Relaxed structures: InGa2P3

Biaxial strain was applied to InGa2P3 in the (110) plane. Positive strain is tensile. Indices refer to the conventional cell of the ordered crystal (I-4m2). On the cubic axes of the simpler crystal in which Ga and In aren't told apart, (110) is of the type {100}. The atoms and the rest of the lattice relaxed, so that the only stress is the imposed one.

InGa2P3 (I-4m2), +0.75% biaxial strain in the (110) plane, relaxed in PBEsol (VASP):
{"group": "F222", "cell": {"a": 5.531, "b": 5.614, "c": 16.945}, "sites": [["Ga", "8g", 0, 0, 0.3291], ["In", "4a", 0, 0, 0], ["P", "4c", 0.25, 0.25, 0.25], ["P", "8h", 0.25, 0.25, 0.5927]]}

InGa2P3 (I-4m2), +1.5% biaxial strain in the (110) plane, relaxed in PBEsol (VASP):
{"group": "F222", "cell": {"a": 5.489, "b": 5.656, "c": 17.071}, "sites": [["Ga", "8g", 0, 0, 0.3291], ["In", "4a", 0, 0, 0], ["P", "4c", 0.25, 0.25, 0.25], ["P", "8h", 0.25, 0.25, 0.5927]]}

InGa2P3 (I-4m2), +2.25% biaxial strain in the (110) plane, relaxed in PBEsol (VASP):
{"group": "F222", "cell": {"a": 5.447, "b": 5.697, "c": 17.198}, "sites": [["Ga", "8g", 0, 0, 0.3291], ["In", "4a", 0, 0, 0], ["P", "4c", 0.25, 0.25, 0.25], ["P", "8h", 0.25, 0.25, 0.5926]]}

InGa2P3 (I-4m2), +2.25% biaxial strain in the (110) plane, other dimensions held, relaxed in PBEsol (VASP):
{"group": "F222", "cell": {"a": 5.572, "b": 5.697, "c": 17.198}, "sites": [["Ga", "8g", 0, 0, 0.3291], ["In", "4a", 0, 0, 0], ["P", "4c", 0.25, 0.25, 0.25], ["P", "8h", 0.25, 0.25, 0.5925]]}
